Relaxed structures: ZnS

One point defect at a time was put into ZnS: Zn vacancy (site 2 of 3); Zn vacancy (site 3 of 3); Zn interstitial. The perfect cell has 36 atoms. Its lattice was held, and the atoms relaxed.

ZnS (P63mc), relaxed in LDA (GPAW):
{"group": "P6_3mc", "cell": {"a": 3.734, "c": 18.333}, "sites": [["S", "2a", 0, 0, 0.3749], ["S", "2b", "1/3", "2/3", 0.2084], ["S", "2b", "1/3", "2/3", 0.5419], ["Zn", "2a", 0, 0, 0.5], ["Zn", "2b", "1/3", "2/3", 0.3331], ["Zn", "2b", "1/3", "2/3", 0.6667]]}

A neutral Zn vacancy (site 2 of 3) in ZnS (P63mc), 36-atom cell, spin-polarized, relaxed in LDA (GPAW):
{"group": "P31m", "cell": {"a": 6.468, "c": 18.333}, "sites": [["S", "1a", 0, 0, 0.4596], ["S", "1a", 0, 0, 0.7843], ["S", "2b", "1/3", "2/3", 0.4605], ["S", "2b", "1/3", "2/3", 0.7909], ["S", "3c", 0, 0.322, 0.6287], ["S", "3c", 0, 0.3334, 0.1242], ["S", "3c", 0, 0.6664, 0.2922], ["S", "3c", 0, 0.6672, 0.956], ["Zn", "1a", 0, 0, 0.3351], ["Zn", "2b", "1/3", "2/3", 0.3356], ["Zn", "2b", "1/3", "2/3", 0.6643], ["Zn", "3c", 0, 0.3324, 0.5055], ["Zn", "3c", 0, 0.3334, 0.998], ["Zn", "3c", 0, 0.6666, 0.1669], ["Zn", "3c", 0, 0.6755, 0.8291]]}

A neutral Zn vacancy (site 3 of 3) in ZnS (P63mc), 36-atom cell, spin-polarized, relaxed in LDA (GPAW):
{"group": "P31m", "cell": {"a": 6.468, "c": 18.333}, "sites": [["S", "1a", 0, 0, 0.1257], ["S", "1a", 0, 0, 0.6184], ["S", "2b", "1/3", "2/3", 0.1256], ["S", "2b", "1/3", "2/3", 0.6241], ["S", "3c", 0, 0.3335, 0.9572], ["S", "3c", 0, 0.3336, 0.2936], ["S", "3c", 0, 0.6671, 0.7896], ["S", "3c", 0, 0.6785, 0.4617], ["Zn", "1a", 0, 0, 0], ["Zn", "2b", "1/3", "2/3", 0.0001], ["Zn", "2b", "1/3", "2/3", 0.497], ["Zn", "3c", 0, 0.3333, 0.8314], ["Zn", "3c", 0, 0.3335, 0.169], ["Zn", "3c", 0, 0.6674, 0.3387], ["Zn", "3c", 0, 0.6749, 0.6628]]}

A neutral Zn interstitial in ZnS (P63mc), 36-atom cell, relaxed in LDA (GPAW):
{"group": "P31m", "cell": {"a": 6.468, "c": 18.333}, "sites": [["S", "1a", 0, 0, 0.2905], ["S", "1a", 0, 0, 0.9614], ["S", "2b", "1/3", "2/3", 0.2878], ["S", "2b", "1/3", "2/3", 0.9593], ["S", "3c", 0, 0.3304, 0.796], ["S", "3c", 0, 0.3445, 0.4527], ["S", "3c", 0, 0.6507, 0.6284], ["S", "3c", 0, 0.6674, 0.1246], ["Zn", "1a", 0, 0, 0.1663], ["Zn", "1a", 0, 0, 0.5658], ["Zn", "1a", 0, 0, 0.8384], ["Zn", "2b", "1/3", "2/3", 0.1643], ["Zn", "2b", "1/3", "2/3", 0.8352], ["Zn", "3c", 0, 0.3233, 0.6726], ["Zn", "3c", 0, 0.3366, 0.3288], ["Zn", "3c", 0, 0.6657, 0.0006], ["Zn", "3c", 0, 0.6717, 0.4954]]}
